Computed properties of RhNiHg2 (P4/mmm)

This crystal was built from RhNiZn2 (P4/mmm) by replacing Zn by Hg.

How was it computed?
The geometry is from r2SCAN (our DFT code, 500 eV cutoff) under symmetry constraints. Values from the hybrid HSE06 (our DFT code) and PBEsol (our DFT code) follow a separate relaxation.

Computing times, on virtual CPUs of a shared AMD EPYC server
Method | k-points | One run
r2SCAN (our DFT code) | 10×10×13 | 47 s on 1 CPU
PBEsol (our DFT code) | 10×10×13 | 33 s on 1 CPU
r2SCAN (our DFT code, second run) | 10×10×13 | 30 s on 1 CPU
HSE06 (our DFT code) | 8×8×11 | 31 s on 6 CPUs
One run is the wall time to compute the 4-atom cell from scratch, at fixed geometry with those k-points, plus any analysis of its bands, orbitals and charges, which differs between methods.

The properties listed below are for a state with no moment on Ni. HSE06 tends to make a metal's bands too wide and its moments too large, so a GGA is often nearer to measurement. The density of states is a broadened average over interpolated bands, and can be 20% or more from the value at the Fermi level itself.

Where are the atoms?
Tetragonal, P4/mmm (No. 123), with a = 4.445 Å, c = 3.244 Å
Ni 1a (0, 0, 0)
Hg 2e (0, 1/2, 1/2)
Rh 1c (1/2, 1/2, 0)

What does the calculation predict?
Formation energy (eV/atom): r2SCAN gives 0.165, HSE06 gives 0.056, PBEsol gives 0.097
Volume per atom (Å³): r2SCAN gives 16.03, HSE06 gives 15.98, PBEsol gives 15.66
Bulk modulus (GPa): HSE06 gives 148, PBEsol gives 164
Density of states at E_F (states/eV per atom): r2SCAN gives 0.29, HSE06 gives 0.19, PBEsol gives 0.32
Shear modulus (GPa): HSE06 gives 53, PBEsol gives 51
Debye temperature from elasticity (K): HSE06 gives 253, PBEsol gives 247

It has no band gap in r2SCAN, and the states at the Fermi level are mainly Ni d and Rh d. It has none in HSE06 either. The machine-learned potential MACE-MPA-0 disagrees on the shear modulus, giving 29 GPa. Local-orbital PBEsol in the program SIESTA disagrees on the formation energy, giving −0.086 eV/atom.

What is known of its stability?
At 0 K, r2SCAN finds no imaginary vibration at the zone centre, though the machine-learned potential MACE-MPA-0 finds a vibration that is very soft or unstable. In r2SCAN it is unstable against its elements.